Trigonal Zr3Pt2NiGe3 from first principles

This crystal was built from Ti3Pt2NiGe3 (P3m1; itself made from TiPtGe by substitution) by replacing Ti by Zr.

Method
HSE06: hybrid DFT (our DFT code), gave the structure
r2SCAN: meta-GGA DFT (our DFT code), relaxed for itself
HSEsol+SOC: hybrid DFT (our DFT code), at the HSE06 geometry
PET-OMat-S+D3(BJ): machine-learned potential, relaxed for itself

Computing times, on virtual CPUs of a shared AMD EPYC server
Method | k-points | One run
HSE06 (our DFT code) | 7×7×3 | 59 s on 4 CPUs
r2SCAN (our DFT code) | 7×7×3 | 66 s on 1 CPU
MS2 (GPAW) | 7×7×3 | not given
r2SCAN-L (VASP) | 7×7×3 | not given
HSEsol+SOC (our DFT code) | 4×4×2 | 3 min on 4 CPUs
PET-OMat-S+D3(BJ) | n/a | under 1 s on 1 CPU
PBEsol+DMFT (w2dynamics) | 10×10×4 | not given
One run is the wall time to compute the 9-atom cell from scratch, at fixed geometry with those k-points, plus any analysis of its bands, orbitals and charges, which differs between methods. Semilocal runs correct the energies, forces and stresses of HSEsol+SOC (our DFT code) for a coarse k-mesh, and a single run's time leaves them out. DMFT's k-points and times are for primitive cells, which can have fewer atoms, and one run covers its bands and all the iterations of its loop.

The properties listed below are for a state with no moment on Ni. HSEsol is HSE06's screened hybrid on PBEsol in place of PBE.

Structure
The crystal is trigonal, P3m1 (No. 156), with a = 4.284 Å, c = 10.488 Å. Its sites are Zr 1a (0, 0, 0.0085), 1c (2/3, 1/3, 0.3227), 1b (1/3, 2/3, 0.6672); Ni 1c (2/3, 1/3, 0.0822); Ge 1a (0, 0, 0.4987), 1c (2/3, 1/3, 0.8438), 1b (1/3, 2/3, 0.1591); Pt 1a (0, 0, 0.7547), 1b (1/3, 2/3, 0.4130).

Stability
At 0 K, PBEsol in our DFT code finds no imaginary vibration at the zone centre.

Properties
Band gap (eV): HSE06 gives 1.17, r2SCAN gives 0.97, HSEsol+SOC gives 1.04
Formation energy (eV/atom): HSE06 gives −1.086, r2SCAN gives −1.019, PET-OMat-S+D3(BJ) gives −0.914
Volume per atom (Å³): HSE06 gives 18.52, r2SCAN gives 18.68, PET-OMat-S+D3(BJ) gives 18.41
Bulk modulus (GPa): PET-OMat-S+D3(BJ) gives 146
Harmonic-mean electron mass (m_e): HSE06 gives 0.897, r2SCAN gives 1.136, HSEsol+SOC gives 0.934
Harmonic-mean hole mass (m_e): HSE06 gives 0.43, r2SCAN gives 0.48, HSEsol+SOC gives 0.48

In HSE06 the gap is indirect. Dynamical mean-field theory (PBEsol+DMFT in w2dynamics; U = 8.5 eV and J = 0.93 eV on Ni d) describes the paramagnet at 600 K. Such results depend on U and J, and a gap is typically 0.6 eV off. The paramagnet is an insulator, whose states are 6% Ni d just below the gap and 13% just above. It has a gap of about 0.8 eV and no large unscreened d moment.